Relaxed structures: AlCu

The amount of Zn in AlCu was varied, by putting it in place of one Cu atom (site 2 of 3) in cells of 30, 20 and 10 atoms. In each cell the atoms and the lattice relaxed.

Zn substituting for Cu (site 2 of 3) in AlCu (C2/m), 6.67% Zn, relaxed in r2SCAN (VASP):
30
Lattice="-3.9425 0 5.6518 5.9938 -6.1159 -0.0079 5.9938 6.1159 -0.0079" pbc="T T T"
Cu 5.98 -2.029 0.005
Cu 5.98 2.029 0.005
Al 3.531 -2.034 0.843
Al 3.531 2.034 0.843
Al 9.498 0 0.886
Al 6.518 0 1.302
Al 6.504 -4.074 1.352
Al 6.504 4.074 1.352
Cu 7.997 -2.039 1.543
Cu 1.988 0 1.53
Cu 7.997 2.039 1.543
Cu 5.548 -2.025 2.53
Cu -0.451 0 2.516
Cu 5.548 2.025 2.53
Al 4.033 -4.076 2.801
Al 3.998 0 2.78
Al 4.033 4.076 2.801
Cu 2.507 -2.023 3.114
Cu 8.492 0 3.134
Cu 2.507 2.023 3.114
Cu 0.046 -2.045 4.1
Zn 6.067 0 4.098
Cu 0.046 2.045 4.1
Al 1.612 -4.032 4.29
Al 1.529 0 4.279
Al 1.612 4.032 4.29
Al 4.469 -2.093 4.799
Al -1.483 0 4.793
Al 4.469 2.093 4.799
Cu 8.03 0 5.635

Zn substituting for Cu (site 2 of 3) in AlCu (C2/m), 6.67% Zn, relaxed in PBEsol (VASP):
30
Lattice="-3.935 0 5.6378 5.9902 -6.1137 -0.0025 5.9902 6.1137 -0.0025" pbc="T T T"
Cu 5.976 -2.027 0.01
Cu 11.964 0 -0.005
Cu 5.976 2.027 0.01
Al 3.537 -2.031 0.841
Al 3.537 2.031 0.841
Al 9.502 0 0.885
Al 6.507 -4.072 1.348
Al 6.522 0 1.297
Al 6.507 4.072 1.348
Cu 1.983 0 1.541
Cu 7.987 -2.037 1.559
Cu 7.987 2.037 1.559
Cu 5.551 -2.024 2.533
Cu -0.446 0 2.515
Cu 5.551 2.024 2.533
Al 4.034 -4.074 2.797
Al 3.998 0 2.782
Al 4.034 4.074 2.797
Cu 2.505 -2.023 3.108
Cu 8.488 0 3.132
Cu 2.505 2.023 3.108
Cu 0.055 -2.045 4.082
Zn 6.073 0 4.083
Cu 0.055 2.045 4.082
Al 1.609 -4.032 4.292
Al 1.525 0 4.28
Al 1.609 4.032 4.292
Al 4.466 -2.092 4.799
Al -1.488 0 4.788
Al 4.466 2.092 4.799

Zn substituting for Cu (site 2 of 3) in AlCu (C2/m), 10% Zn, relaxed in r2SCAN (VASP):
20
Lattice="6.0196 -2.0385 -0.012 2.0571 2.0407 5.6491 -3.9612 -4.0708 5.656" pbc="T T T"
Cu 1.993 -0.001 1.538
Cu 5.557 -2.026 2.52
Cu 2.527 -2.03 3.129
Cu 0.045 -2.033 4.107
Al 1.613 -4.033 4.276
Al 1.607 -0.037 4.292
Al -1.536 -4.012 4.804
Al 4.487 -2.089 4.797
Cu 8.045 -0.005 5.639
Cu 2.047 -2.03 5.669
Al -0.406 -2.032 6.507
Al 5.564 -0.001 6.529
Al 2.588 -4.073 6.954
Al 2.568 0.005 7.023
Cu 4.07 -2.035 7.197
Cu 1.608 -2.046 8.187
Al 0.059 -4.064 8.429
Al 0.09 0.001 8.454
Cu -1.445 -2.033 8.779
Zn 2.13 -4.071 9.75

Zn substituting for Cu (site 2 of 3) in AlCu (C2/m), 10% Zn, relaxed in PBEsol (VASP):
20
Lattice="6.0142 -2.0383 -0.0073 2.0598 2.0411 5.6418 -3.9534 -4.071 5.6438" pbc="T T T"
Cu 1.985 -0.001 1.549
Cu 5.559 -2.025 2.525
Cu 2.524 -2.03 3.123
Cu 0.054 -2.034 4.09
Al 1.609 -4.034 4.277
Al 1.604 -0.036 4.295
Al -1.539 -4.011 4.801
Al 4.483 -2.09 4.798
Cu 8.039 -0.003 5.638
Cu 2.051 -2.03 5.662
Al -0.392 -2.034 6.492
Al 5.57 -0.001 6.516
Al 2.597 -4.073 6.937
Al 2.575 0.006 7.006
Cu 4.066 -2.033 7.2
Cu 1.617 -2.046 8.179
Al 0.065 -4.065 8.415
Al 0.098 0.002 8.438
Cu -1.44 -2.034 8.761
Zn 2.14 -4.069 9.724

Zn substituting for Cu (site 2 of 3) in AlCu (C2/m), 20% Zn, relaxed in r2SCAN (VASP) (doubtful: two programs disagree under PBEsol):
10
Lattice="0 -4.0802 0 -6.04 2.0401 0.0344 -2.0426 2.0401 -5.6937" pbc="T T T"
Cu -2.091 2.04 -5.666
Al -4.558 2.04 -4.775
Al -7.589 2.04 -4.314
Cu -6.089 0 -4.129
Cu -2.498 -2.04 -3.105
Al -4.043 0 -2.894
Cu -5.576 2.04 -2.533
Zn -1.979 0 -1.529
Al -6.366 0 -1.34
Al -3.664 -2.04 -0.842

Zn substituting for Cu (site 2 of 3) in AlCu (C2/m), 20% Zn, relaxed in PBEsol (VASP) (doubtful: two programs disagree under PBEsol):
10
Lattice="0 -4.08 0 -6.0344 2.04 0.0288 -2.0458 2.04 -5.6849" pbc="T T T"
Cu -2.098 2.04 -5.656
Al -4.552 2.04 -4.777
Al -7.578 2.04 -4.321
Cu -6.094 0 -4.113
Cu -2.494 -2.04 -3.099
Al -4.04 0 -2.895
Cu -5.573 2.04 -2.533
Zn -1.977 0 -1.539
Al -6.372 0 -1.338
Al -3.663 -2.04 -0.837
